Relaxed structures: Hg3ZnSe2Te2

In Hg3ZnSe2Te2, a fraction x of the Te atoms was replaced by S. Every composition used one cell of 8 atoms with 2 of these sites, and the atoms and the lattice relaxed.

Hg3ZnSe2TeS (Pm), relaxed in LDA (CP2K):
{"group": "Pm", "cell": {"a": 7.331, "b": 4.233, "c": 7.378, "beta": 109.65}, "sites": [["Hg", "1a", 0.0195, 0, 0.0086], ["Hg", "1a", 0.4996, 0, 0.4807], ["Hg", "1b", 0.4913, 0.5, 0.0264], ["S", "1b", 0.6471, 0.5, 0.3858], ["Se", "1a", 0.1127, 0, 0.3865], ["Se", "1b", 0.1158, 0.5, 0.8484], ["Te", "1a", 0.624, 0, 0.874], ["Zn", "1b", 0.99, 0.5, 0.4896]]}

Hg3ZnSe2S2 (Pm), relaxed in LDA (CP2K):
{"group": "Pm", "cell": {"a": 7.133, "b": 4.115, "c": 7.169, "beta": 109.68}, "sites": [["Hg", "1a", 0.5072, 0, 0.5004], ["Hg", "1a", 0.9961, 0, 0.0036], ["Hg", "1b", 0.5084, 0.5, 0.0054], ["S", "1a", 0.6228, 0, 0.8736], ["S", "1b", 0.6438, 0.5, 0.38], ["Se", "1a", 0.1138, 0, 0.3896], ["Se", "1b", 0.1196, 0.5, 0.8535], ["Zn", "1b", 0.9882, 0.5, 0.4941]]}
